Relaxed structures: MoFe2Al

In MoFe2Al, one Mo atom in 8 was replaced by Cr or Pb. All runs used one cell of 32 atoms, in which the atoms and the lattice relaxed.

MoFe2Al (Fm-3m), spin-polarized, not the ground state, relaxed in PBEsol:
{"group": "Fm-3m", "cell": {"a": 5.781}, "sites": [["Al", "4b", 0, 0, 0.5], ["Fe", "8c", 0.25, 0.25, 0.25], ["Mo", "4a", 0, 0, 0]]}

Cr substituting for Mo in MoFe2Al (Fm-3m), 1 in 8, spin-polarized, not the ground state, relaxed in PBEsol:
{"group": "Fm-3m", "cell": {"a": 11.521}, "sites": [["Al", "8c", 0.25, 0.25, 0.25], ["Al", "24e", 0, 0, 0.2474], ["Cr", "4a", 0, 0, 0], ["Fe", "32f", 0.1245, 0.1245, 0.1245], ["Fe", "32f", 0.1248, 0.1248, 0.3752], ["Mo", "4b", 0, 0, 0.5], ["Mo", "24d", 0, 0.25, 0.25]]}

Pb substituting for Mo in MoFe2Al (Fm-3m), 1 in 8, spin-polarized, not the ground state, relaxed in PBEsol:
{"group": "Fm-3m", "cell": {"a": 11.627}, "sites": [["Al", "8c", 0.25, 0.25, 0.25], ["Al", "24e", 0, 0, 0.2528], ["Fe", "32f", 0.1243, 0.1243, 0.3757], ["Fe", "32f", 0.1299, 0.1299, 0.1299], ["Mo", "4b", 0, 0, 0.5], ["Mo", "24d", 0, 0.25, 0.25], ["Pb", "4a", 0, 0, 0]]}
